Relaxed structures: PtMn

In PtMn, one Pt atom in 16 was replaced by Si or W. All runs used one cell of 32 atoms, in which the atoms and the lattice relaxed.

Si substituting for Pt in PtMn (P4/mmm), 1 in 16, spin-polarized, relaxed in PBEsol (our DFT code) (doubtful: the run may have ended in a false, metastable or unconverged electronic or spin state):
{"group": "I4/mmm", "cell": {"a": 7.656, "c": 15.022}, "sites": [["Mn", "16n", 0, 0.2488, 0.1275], ["Mn", "16n", 0, 0.2507, 0.376], ["Pt", "2b", 0, 0, 0.5], ["Pt", "4c", 0, 0.5, 0], ["Pt", "4d", 0, 0.5, 0.25], ["Pt", "4e", 0, 0, 0.252], ["Pt", "8f", 0.25, 0.25, 0.25], ["Pt", "8h", 0.2402, 0.2402, 0], ["Si", "2a", 0, 0, 0]]}

Si substituting for Pt in PtMn (P4/mmm), 1 in 16, spin-polarized, relaxed in r2SCAN (VASP) (doubtful: the run may have ended in a false, metastable or unconverged electronic or spin state):
{"group": "I-4m2", "cell": {"a": 7.917, "c": 14.979}, "sites": [["Mn", "8i", 0, 0.2492, 0.6285], ["Mn", "8i", 0, 0.2497, 0.3714], ["Mn", "8i", 0, 0.2506, 0.1243], ["Mn", "8i", 0, 0.2511, 0.8759], ["Pt", "2a", 0, 0, 0], ["Pt", "2c", 0, 0.5, 0.25], ["Pt", "2d", 0, 0.5, 0.75], ["Pt", "4e", 0, 0, 0.2473], ["Pt", "4f", 0, 0.5, 0.0001], ["Pt", "8g", 0.2401, 0.2401, 0.5], ["Pt", "8h", 0.2499, 0.2501, 0.75], ["Si", "2b", 0, 0, 0.5]]}

W substituting for Pt in PtMn (P4/mmm), 1 in 16, spin-polarized, relaxed in PBEsol (our DFT code) (doubtful: the run may have ended in a false, metastable or unconverged electronic or spin state):
{"group": "I4/mmm", "cell": {"a": 7.71, "c": 14.87}, "sites": [["Mn", "16n", 0, 0.2492, 0.3758], ["Mn", "16n", 0, 0.2511, 0.1269], ["Pt", "2b", 0, 0, 0.5], ["Pt", "4c", 0, 0.5, 0], ["Pt", "4d", 0, 0.5, 0.25], ["Pt", "4e", 0, 0, 0.2504], ["Pt", "8f", 0.25, 0.25, 0.25], ["Pt", "8h", 0.2448, 0.2448, 0], ["W", "2a", 0, 0, 0]]}

W substituting for Pt in PtMn (P4/mmm), 1 in 16, spin-polarized, relaxed in r2SCAN (VASP) (doubtful: the run may have ended in a false, metastable or unconverged electronic or spin state):
{"group": "I-4m2", "cell": {"a": 7.966, "c": 14.928}, "sites": [["Mn", "8i", 0, 0.2485, 0.8765], ["Mn", "8i", 0, 0.2486, 0.1239], ["Mn", "8i", 0, 0.252, 0.371], ["Mn", "8i", 0, 0.2528, 0.629], ["Pt", "2a", 0, 0, 0], ["Pt", "2c", 0, 0.5, 0.25], ["Pt", "2d", 0, 0.5, 0.75], ["Pt", "4e", 0, 0, 0.2486], ["Pt", "4f", 0, 0.5, 0.0002], ["Pt", "8g", 0.2416, 0.2416, 0.5], ["Pt", "8h", 0.2499, 0.2501, 0.75], ["W", "2b", 0, 0, 0.5]]}
